Relaxed structures: Ca2Al2O5

In Ca2Al2O5, a fraction x of the Ca atoms was replaced by Sr. Every composition used one cell of 18 atoms with 4 of these sites, and the atoms and the lattice relaxed.

Ca2Al2O5 (Ima2), relaxed in HSE06 (VASP):
{"group": "Ima2", "cell": {"a": 14.377, "b": 5.414, "c": 5.235}, "sites": [["Al", "4a", 0, 0, 0.4906], ["Al", "4b", 0.25, 0.5751, 0.0394], ["Ca", "8c", 0.1074, 0.0251, 0.9973], ["O", "4b", 0.25, 0.6373, 0.3751], ["O", "8c", 0.0103, 0.7477, 0.2416], ["O", "8c", 0.1414, 0.0562, 0.4758]]}

SrCa3Al4O10 (P1), relaxed in PBEsol (Quantum ESPRESSO):
18
Lattice="-0.0165 0.0046 5.2679 -0.0173 5.4321 0.0048 -7.2805 2.7414 2.6591" pbc="T T T"
O -0.181 1.375 1.29
O -3.515 1.952 1.954
O -2.086 5.093 2.525
O -5.268 5.254 2.519
Sr -5.65 2.837 2.645
Ca -1.549 2.852 2.633
Al -0.096 5.431 2.598
Al -3.641 5.845 2.85
O -0.195 1.348 3.909
O -7.199 6.792 3.959
O -3.67 6.185 4.618
O -2.061 3.042 5.105
Al -0.067 2.724 5.222
O -5.203 3.066 5.217
Ca -5.758 5.333 5.284
Ca -1.601 5.301 5.259
Al -3.621 2.325 5.474
O -7.197 6.823 6.559

SrCa3Al4O10 (P1), relaxed in r2SCAN (VASP):
18
Lattice="-0.0143 0.0046 5.2724 -0.0213 5.4328 0.0048 -7.3224 2.747 2.6582" pbc="T T T"
O -0.179 1.371 1.293
O -3.534 1.93 1.933
O -2.11 5.107 2.543
O -5.299 5.278 2.534
Sr -5.674 2.838 2.646
Ca -1.565 2.841 2.633
Al -0.129 5.429 2.602
Al -3.669 5.85 2.85
O -0.186 1.348 3.91
O -7.258 6.804 3.96
O -3.689 6.209 4.6
O -2.063 3.019 5.124
Al -0.075 2.726 5.228
O -5.194 3.074 5.219
Ca -5.787 5.344 5.282
Ca -1.619 5.308 5.261
Al -3.63 2.324 5.475
O -7.253 6.831 6.561

SrCaAl2O5 (Cm), relaxed in r2SCAN (VASP):
{"group": "Cm", "cell": {"a": 7.623, "b": 14.708, "c": 5.33, "beta": 134.08}, "sites": [["Al", "2a", 0.1785, 0, 0.394], ["Al", "2a", 0.3255, 0.5, 0.5448], ["Al", "4b", 0.2499, 0.2481, 0.5057], ["Ca", "4b", 0.2714, 0.1431, 0.0236], ["O", "2a", 0.1035, 0, 0.9939], ["O", "2a", 0.4124, 0.5, 0.314], ["O", "4b", 0.0034, 0.242, 0.0064], ["O", "4b", 0.1898, 0.393, 0.457], ["O", "4b", 0.2921, 0.1101, 0.5594], ["O", "4b", 0.499, 0.2585, 0.5051], ["Sr", "4b", 0.2344, 0.3618, 0.9848]]}

Sr3CaAl4O10 (P1), relaxed in PBEsol (Quantum ESPRESSO):
18
Lattice="0.0094 0.0064 5.3483 -0.0153 5.4865 0.0065 -7.4303 2.7675 2.6636" pbc="T T T"
O -0.071 1.391 1.326
O -3.712 1.9 1.877
O -5.374 5.267 2.516
O -2.137 5.242 2.626
Sr -1.631 2.83 2.667
Sr -5.767 2.855 2.664
Al -3.762 5.9 2.851
O -0.074 1.367 3.982
O -7.289 6.862 4.001
O -3.862 6.317 4.586
O -2.104 2.977 5.238
Al -7.353 2.776 5.315
O -5.311 3.121 5.263
Ca -5.871 5.395 5.344
Sr -1.665 5.417 5.346
Al -3.736 2.348 5.509
O -7.279 6.891 6.642
Al -7.349 5.514 7.98

Sr3CaAl4O10 (P1), relaxed in r2SCAN (VASP):
18
Lattice="-0.0053 0.008 5.3234 -0.0267 5.4533 0.0082 -7.6424 2.7663 2.6729" pbc="T T T"
O -0.031 1.381 1.32
O -3.843 1.906 1.889
O -5.562 5.296 2.545
Sr -1.692 2.806 2.647
O -2.356 5.17 2.595
Al -7.481 5.488 2.639
Sr -5.911 2.846 2.671
Al -3.922 5.877 2.855
O -0.044 1.36 3.959
O -7.499 6.846 4.001
O -4.017 6.287 4.583
O -2.259 2.955 5.206
Al -7.431 2.784 5.311
O -5.481 3.075 5.279
Ca -6.047 5.405 5.335
Sr -1.744 5.391 5.316
Al -3.871 2.337 5.504
O -7.503 6.869 6.629

Sr2Al2O5 (Ima2), unstable to distortion according to a learned potential, relaxed in PBEsol (Quantum ESPRESSO):
{"group": "Ima2", "cell": {"a": 14.892, "b": 5.533, "c": 5.403}, "sites": [["Al", "4a", 0, 0, 0.5032], ["Al", "4b", 0.25, 0.0727, 0.4722], ["O", "4b", 0.25, 0.1638, 0.1583], ["O", "8c", 0.0072, 0.2476, 0.2517], ["O", "8c", 0.141, 0.5481, 0.0147], ["Sr", "8c", 0.1107, 0.5137, 0.4995]]}

Sr2Al2O5 (Ima2), unstable to distortion according to a learned potential, relaxed in r2SCAN (VASP):
{"group": "Ima2", "cell": {"a": 14.85, "b": 5.555, "c": 5.432}, "sites": [["Al", "4a", 0, 0, 0.4989], ["Al", "4b", 0.25, 0.5715, 0.0247], ["O", "4b", 0.25, 0.6775, 0.3284], ["O", "8c", 0.0073, 0.7478, 0.25], ["O", "8c", 0.1413, 0.0494, 0.4886], ["Sr", "8c", 0.1119, 0.0116, 0.0026]]}
